Relaxed structures from a DFT study of interstitial As in CaF2 (Fm-3m)

They can include metastable forms and reference structures, such as a clean host or a free molecule. Learned potentials proposed many of the starting structures, and made any amorphous part.

A periodic cell (AsCa20F40, charge -1), relaxed in r2SCAN:
61
Lattice="-2.7192 5.4383 8.1575 8.1575 5.4383 2.7192 -8.1575 5.4383 -2.7192" pbc="T T T"
F -6.774 6.816 -1.306
F -4.048 6.834 -1.291
Ca -2.668 8.277 -0.098
Ca 0.046 0.068 0.033
Ca -2.7 2.775 0.08
Ca -5.373 5.477 0.05
F -3.572 4.605 1.063
F -1.192 7.004 1.22
F 1.436 6.827 1.313
F -4.026 9.614 1.314
F 1.403 9.567 1.293
F 1.433 4.081 1.364
F -1.13 4.19 1.404
F -6.749 6.785 1.377
F -3.926 7.043 1.394
F -1.332 9.615 1.372
Ca 2.756 5.421 2.653
Ca -2.346 5.779 2.663
Ca 0.062 8.261 2.653
Ca -2.718 10.922 2.706
Ca 0.044 2.753 2.752
Ca -5.36 8.129 2.751
F 1.194 6.577 3.901
F 1.431 9.437 3.913
F 3.988 6.822 4.01
F 1.455 4.024 4.106
F -1.231 4.14 4.084
F 6.809 6.868 4.107
F -6.761 9.401 4.067
F -9.52 9.496 4.071
F -4.044 9.516 4.096
F -1.329 9.586 4.053
F -4.154 12.004 4.05
F -1.342 12.271 4.063
F -3.964 6.983 4.193
F -1.245 6.968 4.16
Ca -2.781 13.607 5.332
Ca 0.052 10.852 5.398
Ca -0.042 5.333 5.484
Ca 2.322 7.615 5.46
Ca -2.67 8.255 5.496
Ca -5.424 10.82 5.522
As 3.877 9.562 5.894
F 0.899 9.09 6.441
F -1.326 12.269 6.727
F -1.376 6.815 6.815
F -6.832 9.491 6.778
F -1.45 9.596 6.844
F 1.378 12.135 6.826
F -4.045 12.261 6.767
F -4.043 6.894 6.876
F -4.096 9.553 6.864
F 1.187 6.493 6.991
F 3.099 8.731 7.633
Ca -2.659 10.95 8.122
Ca 0.023 13.581 8.126
Ca -0.003 8.136 8.197
Ca 2.833 10.983 8.189
F 1.375 9.593 9.436
F 1.424 12.278 9.518
F 4.197 9.661 9.595

A periodic cell (AsCa20F40, charge -2, atomic moments summing to 0.5 μB), relaxed in r2SCAN:
61
Lattice="-2.7192 5.4383 8.1575 8.1575 5.4383 2.7192 -8.1575 5.4383 -2.7192" pbc="T T T"
As -4.137 6.817 -1.043
Ca -2.815 2.86 -0.024
Ca -5.702 5.076 0.079
Ca -2.497 8.452 0.158
F 1.068 1.624 1.143
F 1.381 6.818 1.189
F 1.239 9.618 1.163
F -1.362 4.193 1.316
F 1.38 4.233 1.315
F -6.748 6.76 1.32
F -1.157 6.899 1.313
F -4.055 9.81 1.31
F -4.068 4.343 1.488
F -1.223 9.727 1.466
F -3.498 7.46 1.948
Ca 0.028 2.839 2.648
Ca 2.774 5.647 2.647
Ca -5.407 8.26 2.638
Ca -2.638 5.594 2.719
Ca 0.141 8.153 2.692
F 2.681 8.279 2.735
Ca -2.666 10.999 2.723
F 1.386 4.094 4.016
F -1.311 4.202 4.031
F -1.309 6.921 4.045
F -9.476 9.632 4.02
F -6.752 9.608 3.984
F -4.049 9.579 4
F -4.003 12.348 4.026
F 1.312 6.709 4.051
F 4.163 6.903 4.144
F 6.708 6.939 4.065
F -1.395 9.649 4.084
F -1.29 12.377 4.054
F -4.063 6.81 4.219
F 1.126 9.489 4.28
Ca -5.314 10.976 5.308
Ca 0.033 5.5 5.424
Ca 2.742 8.214 5.35
Ca -2.716 8.253 5.375
Ca -2.656 13.724 5.397
Ca -0.017 11.017 5.465
F 1.402 6.909 6.622
F -6.643 9.537 6.595
F -1.344 6.906 6.676
F -4.031 9.597 6.734
F -1.368 9.645 6.732
F -3.798 12.328 6.686
F 1.423 12.346 6.738
F -4.078 6.945 6.815
F 1.383 9.649 6.797
F 4.12 9.576 6.789
F -1.245 12.388 6.75
Ca -0.04 8.306 8.048
Ca -2.735 5.621 8.068
Ca 2.746 10.921 8.141
Ca -2.713 10.95 8.08
Ca 0.058 13.686 8.174
F 1.465 12.289 9.409
F 1.394 9.707 9.511
F 4.158 9.654 9.505

A periodic cell (AsCa20F40, atomic moments summing to 0.5 μB), relaxed in r2SCAN:
61
Lattice="-2.7192 5.4383 8.1575 8.1575 5.4383 2.7192 -8.1575 5.4383 -2.7192" pbc="T T T"
F -4.082 4.074 -1.335
F -6.324 7.376 -0.835
Ca -2.763 2.778 0.039
Ca -5.468 5.44 -0.024
Ca -0.033 5.424 0.033
Ca -2.818 8.08 -0.013
F 1.41 9.503 1.243
As -0.065 1.394 1.299
F -4.14 4.134 1.344
F -4.173 6.805 1.343
F 1.365 6.872 1.348
F -1.35 9.315 1.256
F 4.024 4.12 1.361
F -1.402 6.762 1.366
F -4.073 9.511 1.355
F -1.468 4.149 1.477
F 1.302 4.315 1.477
F -6.93 6.967 1.537
Ca -2.798 5.514 2.727
Ca 2.775 5.547 2.731
Ca -0.01 8.191 2.689
Ca -2.782 10.824 2.705
Ca -5.435 8.185 2.765
Ca 0.032 3.22 3.103
F 6.208 6.225 3.482
F -9.403 9.3 3.914
F -4.115 6.828 4.039
F 1.316 9.607 4.035
F -1.433 12.331 3.971
F -1.36 6.883 4.101
F 1.307 6.901 4.073
F 3.965 6.896 4.146
F -6.796 9.544 4.138
F -4.067 9.5 4.113
F -1.387 9.572 4.057
F -4.131 12.184 4.054
F -1.495 4.304 4.225
F 1.508 4.334 4.277
Ca -2.787 13.477 5.34
Ca 2.667 8.221 5.427
Ca -0.054 10.919 5.408
Ca 0.033 5.572 5.524
Ca -2.706 8.139 5.47
Ca -5.43 10.844 5.453
F -3.94 6.602 6.588
F 4.043 9.513 6.739
F -6.743 12.181 6.735
F 1.385 6.87 6.818
F -4.089 9.439 6.839
F -1.373 9.49 6.821
F 1.31 9.565 6.759
F -4.069 12.148 6.803
F -1.404 12.174 6.773
F 1.343 12.236 6.832
F -1.298 6.727 6.895
Ca -2.788 15.786 7.757
Ca 2.68 10.876 8.113
Ca 0.031 8.234 8.158
Ca 0.039 13.556 8.158
F 3.88 9.261 9.306
F 1.422 12.268 9.529

A periodic cell (AsCa20F40, atomic moments summing to 0.5 μB), relaxed in r2SCAN:
61
Lattice="-2.7192 5.4383 8.1575 8.1575 5.4383 2.7192 -8.1575 5.4383 -2.7192" pbc="T T T"
F -6.837 6.847 -1.311
F -4.077 6.839 -1.304
Ca -2.707 8.266 -0.055
Ca -2.743 2.72 0.028
Ca -5.438 5.515 -0.031
Ca -0.011 0.063 0.053
F -3.557 4.653 0.887
F -1.161 7.053 1.211
F 1.379 9.59 1.335
F 1.393 4.079 1.375
F -6.775 6.771 1.372
F 1.418 6.826 1.357
F -3.962 7.033 1.418
F -4.091 9.591 1.354
F -1.365 9.621 1.413
F -1.183 4.25 1.492
Ca 2.719 5.399 2.68
Ca -2.335 5.94 2.688
Ca 0.085 8.291 2.686
Ca -2.75 10.91 2.728
Ca -0.031 2.762 2.773
Ca -5.405 8.144 2.752
F 1.194 6.582 3.964
F 3.961 6.784 4.026
F 1.458 9.447 4.018
F 1.334 4.018 4.123
F 6.754 6.888 4.122
F -6.792 9.429 4.068
F -9.541 9.466 4.132
F -4.071 9.481 4.121
F -1.337 9.602 4.079
F -4.183 12.033 4.068
F -1.381 12.29 4.106
F -1.466 4.173 4.154
F -3.962 6.867 4.188
F -1.213 7.024 4.214
Ca 0.032 10.858 5.425
Ca -0.098 5.321 5.506
Ca 2.318 7.629 5.507
Ca -2.712 8.233 5.517
As 4.021 9.549 5.507
Ca -5.451 10.8 5.536
Ca -2.732 13.543 5.503
F 1.15 9.322 6.66
F -6.86 9.463 6.741
F -1.419 6.794 6.834
F -1.399 9.548 6.833
F -4.082 12.23 6.792
F -1.324 12.219 6.787
F 1.402 12.159 6.806
F -4.095 6.853 6.858
F -4.095 9.524 6.892
F 1.148 6.543 6.997
F 3.483 8.943 7.391
Ca 0.015 13.563 8.149
Ca -0.045 8.157 8.197
Ca -2.674 10.905 8.154
Ca 2.758 10.934 8.201
F 1.372 9.549 9.456
F 1.384 12.23 9.519
F 4.146 9.614 9.632

A periodic cell (AsCa20F40, charge -2, atomic moments summing to 0.5 μB), relaxed in r2SCAN:
61
Lattice="-2.7192 5.4383 8.1575 8.1575 5.4383 2.7192 -8.1575 5.4383 -2.7192" pbc="T T T"
F -4.165 3.963 -1.365
F -6.717 6.798 -1.294
Ca -5.237 5.529 0.04
Ca 0.074 5.467 0.036
Ca -2.638 8.257 -0.034
Ca -2.644 2.858 0.139
Ca 0.027 10.89 0.099
F -2.924 5.195 0.27
F -1.051 7.114 1.238
F 1.505 4.046 1.382
F -6.711 6.712 1.427
F 1.487 6.787 1.378
F 4.186 6.829 1.4
F -4.047 7.108 1.392
F 1.379 9.541 1.404
F -3.991 9.642 1.403
F -1.348 9.638 1.418
F -1.062 4.151 1.529
Ca -2.446 5.848 2.386
Ca 2.831 5.4 2.684
Ca 0.118 2.695 2.828
Ca -5.383 8.202 2.828
Ca -2.728 10.978 2.777
Ca 0.131 8.24 2.866
F 1.328 6.523 3.946
F -1.326 6.776 4.009
F 1.716 9.472 3.99
F -1.338 9.622 4.02
F 1.511 3.993 4.113
F 4.028 6.869 4.053
F -6.778 9.454 4.12
F -1.271 12.194 4.148
F -1.127 3.974 4.247
F 6.834 6.886 4.168
F -3.998 7.03 4.213
F -9.491 9.485 4.178
F -4.015 9.534 4.155
F -4.172 12.013 4.187
Ca -0.038 5.438 5.504
Ca 2.37 7.759 5.494
Ca -2.519 8.191 5.479
F 0.113 8.18 5.45
Ca 0.159 10.704 5.483
Ca -2.624 13.529 5.485
Ca -5.389 10.782 5.65
As 4.233 9.466 6.139
F -3.933 9.455 6.845
F -3.994 12.249 6.817
F -1.255 12.188 6.818
F 1.419 12.218 6.831
F -6.753 12.368 6.805
F -1.406 6.724 6.903
F -4.025 6.844 6.943
F -1.338 9.605 6.91
F 1.313 6.528 7.024
F 1.482 9.557 6.991
Ca 0.046 8.159 8.102
Ca 2.87 10.987 8.204
Ca 0.031 13.552 8.175
F 1.482 9.571 9.549
F 4.179 9.552 9.56

A periodic cell (AsCa20F40, charge -2, atomic moments summing to 0.5 μB), relaxed in r2SCAN:
61
Lattice="-2.7192 5.4383 8.1575 8.1575 5.4383 2.7192 -8.1575 5.4383 -2.7192" pbc="T T T"
F -4.435 6.845 -1.272
Ca -2.835 2.743 -0.109
Ca -2.85 8.076 -0.147
Ca -5.639 5.35 -0.041
Ca -0.272 10.463 0.335
F -1.394 3.989 1.272
F -4.159 4.08 1.293
F -1.372 6.677 1.301
F 1.271 6.672 1.317
F -4.098 6.775 1.313
F 3.926 6.884 1.328
F 1.329 9.204 1.33
F -4.207 9.529 1.34
F 1.411 4.007 1.386
F -6.71 6.914 1.366
F 4.11 4.355 1.491
F -1.669 9.2 1.483
F 0.208 11.123 2.447
Ca -0.073 2.582 2.582
Ca -2.747 5.425 2.619
Ca -5.469 8.204 2.703
Ca -2.794 10.848 2.684
Ca 2.608 5.476 2.755
Ca -0.082 8.056 2.753
F -1.414 4.031 3.934
F 6.5 6.723 3.91
F -9.6 9.284 3.946
F 1.252 4.049 4.039
F 1.237 6.744 4.047
F -4.102 6.83 3.976
F -1.459 6.762 4.037
F -6.857 9.538 4.045
F -4.101 12.148 3.965
F -1.505 12.297 4.031
F 3.933 6.832 4.055
F 1.314 9.386 4.07
F -1.446 9.502 4.059
F -4.182 9.566 4.06
Ca -0.049 10.97 5.224
Ca -0.153 5.328 5.394
Ca -2.815 8.223 5.395
Ca -5.598 11.05 5.392
Ca -2.919 13.561 5.398
Ca 2.673 8.155 5.492
F 1.236 6.761 6.604
F -4.312 6.904 6.629
F 1.406 9.788 6.571
F -6.885 9.604 6.73
F -4.169 9.56 6.73
F 4.125 9.59 6.691
F -1.27 9.738 6.687
F -1.421 12.216 6.721
F 1.342 12.302 6.758
F -4.101 12.13 6.856
As -1.512 6.844 7.461
Ca -0.056 13.551 8.048
F 2.607 8.137 8.146
Ca 0.347 8.556 8.101
Ca -2.712 10.775 8.1
Ca 2.76 10.877 8.09
F 4.046 9.54 9.586
